TiNbN2 (P2/m)

This crystal was modelled from TaNbN2 (P2/m; itself made from NbN by substitution) by replacing Ta by Ti.

LDA: plane-wave DFT (VASP), gave the structure
PET-OMat-S: machine-learned potential, relaxed for itself
r2SCAN: meta-GGA DFT (VASP), relaxed for itself

Computing times, on virtual CPUs of a shared server
Method | k-points | One run
LDA (VASP) | 6×11×5 | 3.9 min on 4 CPUs
r2SCAN (VASP) | 6×11×5 | 4.6 min on 8 CPUs
PET-OMat-S | n/a | under 1 s on 1 CPU
One run is the wall time to compute the 12-atom cell from scratch, at fixed geometry with those k-points, plus any analysis of its bands, orbitals and charges, which differs between methods.

A machine-learned potential finds that this structure, once disturbed, distorts and gains at least 7 meV per atom. The density of states is a broadened average over interpolated bands, and can be 20% or more from the value at the Fermi level itself.

The crystal is monoclinic (P2/m). Its primitive cell in POSCAR format:
TiNbN2
1.0
5.2629 0 -0.0231
0 3.0066 0
-0.0326 0 7.3841
N Nb Ti
6 3 3
Direct
0 0 0
0.5 0.5 0
0.348 0 0.6611
0.1812 0.5 0.3278
0.8188 0.5 0.6722
0.652 0 0.3389
0.1704 0.5 0.829
0 0 0.5
0.8296 0.5 0.171
0.6599 0 0.8353
0.5 0.5 0.5
0.3401 0 0.1647

Method | Formation energy (eV/atom) | Volume per atom (Å³) | Bulk modulus (GPa) | Density of states within 0.4 eV of E_F (states/eV per atom)
LDA | −1.821 | 9.74 | n/a | 0.42
PET-OMat-S | −1.356 | 10.33 | 270 | n/a
r2SCAN | n/a | 10.14 | n/a | 0.42

It has no band gap in LDA, and the states at the Fermi level are mainly Ti d and Nb d.

A sample of this composition has been made, with a cell that fits Fm-3m (Bower et al., 2020).

At 0 K, PET-OMat-S finds it unstable, with imaginary vibration at the zone centre (down to 86i cm⁻¹).